Relaxed structures: YSc3InN5

Biaxial strain was applied to YSc3InN5 in the (010) plane. Positive strain is tensile. Indices refer to the conventional cell of the ordered crystal (Cm). The atoms and the rest of the lattice relaxed, so that the only stress is the imposed one.

YSc3InN5 (Cm), -1% biaxial strain in the (010) plane, relaxed in PBEsol (VASP):
{"group": "Cm", "cell": {"a": 10.582, "b": 3.272, "c": 7.883, "beta": 118.99}, "sites": [["In", "2a", 0.4976, 0.5, 0.9966], ["N", "2a", 0.0044, 0, 0.5084], ["N", "2a", 0.1003, 0.5, 0.8849], ["N", "2a", 0.2019, 0, 0.3169], ["N", "2a", 0.2948, 0.5, 0.6912], ["N", "2a", 0.4012, 0, 0.0986], ["Sc", "2a", 0.1037, 0.5, 0.4084], ["Sc", "2a", 0.1967, 0, 0.7924], ["Sc", "2a", 0.4003, 0, 0.6032], ["Y", "2a", 0.2992, 0.5, 0.1994]]}

YSc3InN5 (Cm), +1% biaxial strain in the (010) plane, relaxed in PBEsol (VASP):
{"group": "Cm", "cell": {"a": 10.796, "b": 3.239, "c": 8.042, "beta": 118.99}, "sites": [["In", "2a", 0.4964, 0.5, 0.9957], ["N", "2a", 0.0044, 0, 0.5086], ["N", "2a", 0.0998, 0.5, 0.8857], ["N", "2a", 0.2033, 0, 0.3188], ["N", "2a", 0.2938, 0.5, 0.6908], ["N", "2a", 0.4015, 0, 0.0982], ["Sc", "2a", 0.1052, 0.5, 0.409], ["Sc", "2a", 0.1955, 0, 0.7905], ["Sc", "2a", 0.4006, 0, 0.6032], ["Y", "2a", 0.2995, 0.5, 0.1994]]}

YSc3InN5 (Cm), +2% biaxial strain in the (010) plane, relaxed in PBEsol (VASP):
{"group": "Cm", "cell": {"a": 10.903, "b": 3.224, "c": 8.122, "beta": 118.99}, "sites": [["In", "2a", 0.4956, 0.5, 0.9949], ["N", "2a", 0.0045, 0, 0.5088], ["N", "2a", 0.0995, 0.5, 0.8861], ["N", "2a", 0.2042, 0, 0.32], ["N", "2a", 0.2933, 0.5, 0.6906], ["N", "2a", 0.4018, 0, 0.0983], ["Sc", "2a", 0.106, 0.5, 0.4093], ["Sc", "2a", 0.1947, 0, 0.7894], ["Sc", "2a", 0.4006, 0, 0.6031], ["Y", "2a", 0.2996, 0.5, 0.1994]]}

YSc3InN5 (Cm), +2% biaxial strain in the (010) plane, other dimensions held, relaxed in PBEsol (VASP):
{"group": "Cm", "cell": {"a": 10.903, "b": 3.254, "c": 8.122, "beta": 118.99}, "sites": [["In", "2a", 0.4954, 0.5, 0.995], ["N", "2a", 0.0047, 0, 0.509], ["N", "2a", 0.0995, 0.5, 0.8858], ["N", "2a", 0.2043, 0, 0.3198], ["N", "2a", 0.2933, 0.5, 0.6905], ["N", "2a", 0.4016, 0, 0.0983], ["Sc", "2a", 0.1064, 0.5, 0.4097], ["Sc", "2a", 0.1944, 0, 0.7894], ["Sc", "2a", 0.4006, 0, 0.6031], ["Y", "2a", 0.2998, 0.5, 0.1994]]}
